Relaxed structures: Mn3Co3Ni2

In Mn3Co3Ni2, every Co atom was replaced by Fe or Pt. Each began in the structure of Mn3Co3Ni2, and the atoms and the lattice relaxed within its symmetry.

Mn3Co3Ni2 (P4mm), spin-polarized, relaxed in PBEsol (VASP) (doubtful):
{"group": "P4mm", "cell": {"a": 3.459, "c": 6.969}, "sites": [["Co", "1b", 0.5, 0.5, 0.5013], ["Co", "2c", 0, 0.5, 0.7465], ["Mn", "1b", 0.5, 0.5, 0.0059], ["Mn", "2c", 0, 0.5, 0.2508], ["Ni", "1a", 0, 0, 0], ["Ni", "1a", 0, 0, 0.4982]]}

Mn3Pt3Ni2 (P4mm), held on the lattice of Mn3Co3Ni2, relaxed in PBEsol (VASP):
{"group": "P4mm", "cell": {"a": 3.46, "c": 6.969}, "sites": [["Mn", "1b", 0.5, 0.5, 0.029], ["Mn", "2c", 0, 0.5, 0.2346], ["Ni", "1a", 0, 0, 0.0185], ["Ni", "1a", 0, 0, 0.479], ["Pt", "1b", 0.5, 0.5, 0.4794], ["Pt", "2c", 0, 0.5, 0.7625]]}
